Relaxed structures: Zr2BrCl5

In Zr2BrCl5, one Cl atom in 20 (site 1 of 3) was replaced by S or Se. All runs used one cell of 32 atoms, in which the atoms and the lattice relaxed.

Zr2BrCl5 (Amm2), relaxed in r2SCAN+D3(BJ) (VASP):
{"group": "Amm2", "cell": {"a": 6.09, "b": 10.994, "c": 6.521}, "sites": [["Br", "2a", 0, 0, 0.6574], ["Cl", "2b", 0.5, 0, 0.3095], ["Cl", "4d", 0, 0.1618, 0.1593], ["Cl", "4e", 0.5, 0.1603, 0.8491], ["Zr", "4c", 0.2398, 0, 0.9989]]}

Zr2BrCl5 (Amm2), relaxed in rev-vdW-DF2 (VASP):
{"group": "Amm2", "cell": {"a": 6.077, "b": 10.943, "c": 6.499}, "sites": [["Br", "2a", 0, 0, 0.6559], ["Cl", "2b", 0.5, 0, 0.3127], ["Cl", "4d", 0, 0.162, 0.1603], ["Cl", "4e", 0.5, 0.1624, 0.8476], ["Zr", "4c", 0.2432, 0, 0.9986]]}

S substituting for Cl (site 1 of 3) in Zr2BrCl5 (Amm2), 1 in 20, relaxed in r2SCAN+D3(BJ) (VASP):
{"group": "Amm2", "cell": {"a": 10.984, "b": 12.152, "c": 12.996}, "sites": [["Br", "4d", 0, 0.2457, 0.418], ["Br", "4e", 0.5, 0.25, 0.1685], ["Cl", "2a", 0, 0, 0.0911], ["Cl", "2b", 0.5, 0, 0.3412], ["Cl", "2b", 0.5, 0, 0.8412], ["Cl", "4c", 0.1577, 0, 0.834], ["Cl", "4c", 0.1641, 0, 0.3246], ["Cl", "4c", 0.3374, 0, 0.5774], ["Cl", "4c", 0.3375, 0, 0.0775], ["Cl", "8f", 0.1625, 0.2473, 0.1732], ["Cl", "8f", 0.3412, 0.25, 0.9224], ["S", "2a", 0, 0, 0.594], ["Zr", "4d", 0, 0.1202, 0.7437], ["Zr", "4d", 0, 0.1237, 0.2498], ["Zr", "4e", 0.5, 0.1212, 0.5001], ["Zr", "4e", 0.5, 0.1214, 0.9999]]}

S substituting for Cl (site 1 of 3) in Zr2BrCl5 (Amm2), 1 in 20, relaxed in rev-vdW-DF2 (VASP):
{"group": "Amm2", "cell": {"a": 10.946, "b": 12.164, "c": 12.953}, "sites": [["Br", "4d", 0, 0.2457, 0.4188], ["Br", "4e", 0.5, 0.2497, 0.17], ["Cl", "2a", 0, 0, 0.0902], ["Cl", "2b", 0.5, 0, 0.3412], ["Cl", "2b", 0.5, 0, 0.8406], ["Cl", "4c", 0.1584, 0, 0.8343], ["Cl", "4c", 0.1645, 0, 0.3246], ["Cl", "4c", 0.3368, 0, 0.5779], ["Cl", "4c", 0.3368, 0, 0.0779], ["Cl", "8f", 0.1634, 0.2476, 0.1726], ["Cl", "8f", 0.3402, 0.25, 0.9221], ["S", "2a", 0, 0, 0.5926], ["Zr", "4d", 0, 0.1202, 0.7434], ["Zr", "4d", 0, 0.1242, 0.2494], ["Zr", "4e", 0.5, 0.1219, 0], ["Zr", "4e", 0.5, 0.122, 0.5006]]}

Se substituting for Cl (site 1 of 3) in Zr2BrCl5 (Amm2), 1 in 20, relaxed in r2SCAN+D3(BJ) (VASP):
{"group": "Amm2", "cell": {"a": 10.992, "b": 12.159, "c": 13.088}, "sites": [["Br", "4d", 0, 0.2468, 0.416], ["Br", "4e", 0.5, 0.2499, 0.1712], ["Cl", "2a", 0, 0, 0.0918], ["Cl", "2b", 0.5, 0, 0.3465], ["Cl", "2b", 0.5, 0, 0.8464], ["Cl", "4c", 0.1571, 0, 0.8317], ["Cl", "4c", 0.1642, 0, 0.3236], ["Cl", "4c", 0.3396, 0, 0.0771], ["Cl", "4c", 0.34, 0, 0.5774], ["Cl", "8f", 0.1627, 0.2462, 0.1732], ["Cl", "8f", 0.3395, 0.25, 0.4227], ["Se", "2a", 0, 0, 0.5828], ["Zr", "4d", 0, 0.121, 0.7425], ["Zr", "4d", 0, 0.1235, 0.2494], ["Zr", "4e", 0.5, 0.1277, 0.5021], ["Zr", "4e", 0.5, 0.1279, 0.0018]]}

Se substituting for Cl (site 1 of 3) in Zr2BrCl5 (Amm2), 1 in 20, relaxed in rev-vdW-DF2 (VASP):
{"group": "Amm2", "cell": {"a": 10.946, "b": 12.167, "c": 13.056}, "sites": [["Br", "4d", 0, 0.2465, 0.417], ["Br", "4e", 0.5, 0.2498, 0.1719], ["Cl", "2a", 0, 0, 0.0909], ["Cl", "2b", 0.5, 0, 0.3456], ["Cl", "2b", 0.5, 0, 0.8455], ["Cl", "4c", 0.1579, 0, 0.8323], ["Cl", "4c", 0.165, 0, 0.3238], ["Cl", "4c", 0.3381, 0, 0.0774], ["Cl", "4c", 0.3384, 0, 0.5779], ["Cl", "8f", 0.1637, 0.2465, 0.1728], ["Cl", "8f", 0.339, 0.2499, 0.4224], ["Se", "2a", 0, 0, 0.5815], ["Zr", "4d", 0, 0.1211, 0.7426], ["Zr", "4d", 0, 0.1239, 0.2492], ["Zr", "4e", 0.5, 0.1269, 0.5023], ["Zr", "4e", 0.5, 0.1271, 0.002]]}
